Computed properties of K4Na2SbBi (P-6m2)

K4Na2SbBi was built from K4Na2AsBi (P-6m2) by replacing As by Sb.

Structure relaxed by PBEsol in the program GPAW. Relaxed separately: the hybrid HSE06 (VASP), the machine-learned potential PET-MAD-S 1.6 and r2SCAN (GPAW).

Computing times, on virtual CPUs of a shared Intel Xeon server
Method | k-points | One run
PBEsol (GPAW) | 6×6×3 | 2.4 min on 2 CPUs
r2SCAN (GPAW) | 6×6×3 | 7.4 min on 4 CPUs
mTASK (VASP) | 6×6×3 | not given
HSE06 (VASP) | 3×3×2 | not given
sX-LDA (VASP) | 3×3×2 | not given
PET-MAD-S 1.6 | n/a | under 1 s on 1 CPU
One run is the wall time to compute the 8-atom cell from scratch, at fixed geometry with those k-points, plus any analysis of its bands, orbitals and charges, which differs between methods. Semilocal runs correct the energies, forces and stresses of HSE06 (VASP) and sX-LDA (VASP) for a coarse k-mesh, and a single run's time leaves them out.

Spin-orbit coupling is left out of the properties listed below, though the crystal holds Bi and Sb. The HSE06 k-mesh is coarse, which can put its gap about 0.1 eV off.

The crystal is hexagonal (P-6m2). Its primitive cell in fractional coordinates:
a, b, c = 5.624, 5.624, 10.966 Å; α, β, γ = 90°, 90°, 120°
Na 0.6667 0.3333 0
Na 0.6667 0.3333 0.5
K 0 0 0.3378
K 0 0 0.6622
K 0.3333 0.6667 0.1671
K 0.3333 0.6667 0.8329
Sb 0.3333 0.6667 0.5
Bi 0 0 0

At 0 K, PBEsol finds no imaginary vibration at the zone centre.

Property | PBEsol | HSE06 | PET-MAD-S 1.6 | r2SCAN
Band gap (eV) | 0.20 | 0.59 | n/a | 0.60
Formation energy (eV/atom) | −0.423 | −0.483 | −0.573 | −0.560
Volume per atom (Å³) | 37.54 | 38.82 | 38.81 | 38.40
Bulk modulus (GPa) | 15 | n/a | 13 | 15
Harmonic-mean electron mass (m_e) | n/a | 0.110 | n/a | 0.126
Harmonic-mean hole mass (m_e) | n/a | 0.41 | n/a | 0.51
Shear modulus (GPa) | 10 | n/a | 10 | 10
Debye temperature from elasticity (K) | 178 | n/a | 181 | 184
Highest TO phonon at Γ (cm⁻¹) | 154 | n/a | 152 | 154

The PBEsol gap is so narrow that the bands may be crossed or inverted. mTASK in the program VASP disagrees on the band gap, giving 2.63 eV.